Relaxed structures: Ta3W2Mo2

Films of Ta3W2Mo2 with (010) faces were cut to different thicknesses. Each has the bulk's composition, and bare surfaces. Indices refer to the conventional cell of the ordered crystal (P-1). The in-plane lattice was held at the bulk's, and all atoms relaxed.

Ta3W2Mo2 (P-1), relaxed in PBEsol:
{"group": "P-1", "cell": {"a": 2.793, "b": 6.913, "c": 6.914, "alpha": 117.91, "beta": 97.98, "gamma": 97.18}, "sites": [["Mo", "2i", 0.286, 0.7166, 0.146], ["Ta", "1a", 0, 0, 0], ["Ta", "2i", 0.4223, 0.5686, 0.7162], ["W", "2i", 0.1479, 0.8599, 0.569]]}
